Crystal record: Au8Zn2Tl (C2/m)

This crystal was derived from Au8Zn2In (C2/m) by replacing In by Ga, then replacing Ga by Tl.

How was it computed?
The DFT code relaxed the cell in PBEsol, with the DFT code's soft PAW datasets, plane waves to 420 eV, Gaussian smearing of 0.1 eV. A copy was also relaxed with the hybrid HSE06 and the machine-learned potential PET-MAD-S 1.6.

Computing times, on virtual CPUs of a shared AMD EPYC server
Method | k-points | One run
PBEsol | 7×5×7 | 96 s on 1 CPU
r2SCAN | 7×5×7 | 88 s on 1 CPU
HSE06 | 7×5×7 | 2.1 min on 12 CPUs
HISS | 7×5×7 | 68 s on 12 CPUs
PET-MAD-S 1.6 | n/a | under 1 s on 1 CPU
One run is the wall time to compute the 11-atom cell from scratch, at fixed geometry with those k-points, plus any analysis of its bands, orbitals and charges, which differs between methods.

An atom moved by 0.8 Å as the cell relaxed, so its bonds may not be those that it was built with. The cell's proportions changed by 68% as it relaxed. PBEsol: This metal's shear constants change too much with the k-mesh or smearing to give. HSE06 tends to make a metal's bands too wide and its moments too large, so a GGA is often nearer to measurement. The density of states is a broadened average over interpolated bands, and can be 20% or more from the value at the Fermi level itself.

Where are the atoms?
data_Au8Zn2Tl
_symmetry_space_group_name_H-M 'C2/m'
_symmetry_Int_Tables_number 12
_cell_length_a 18.313
_cell_length_b 3.117
_cell_length_c 7.305
_cell_angle_alpha 90
_cell_angle_beta 112.26
_cell_angle_gamma 90
loop_
_atom_site_label
_atom_site_fract_x
_atom_site_fract_y
_atom_site_fract_z
Zn1 0.3069 0 0.301
Tl1 0 0 0
Au1 0.0876 0 0.4287
Au2 0.8243 0 0.0141
Au3 0.3065 0 0.6747
Au4 0.4487 0 0.2829

What does the calculation predict?
Property | PBEsol | HSE06 | PET-MAD-S 1.6
Formation energy (eV/atom) | −0.077 | −0.090 | −0.073
Volume per atom (Å³) | 17.54 | 18.19 | 18.36
Bulk modulus (GPa) | 133 | n/a | 97
Density of states within 0.4 eV of E_F (states/eV per atom) | 0.28 | 0.23 | n/a

It has no band gap in PBEsol. It has none in HSE06 or HISS either.

What is known of its stability?
At 0 K, PBEsol finds no imaginary vibration at the zone centre, though PET-MAD-S 1.6 finds a vibration that is very soft or unstable.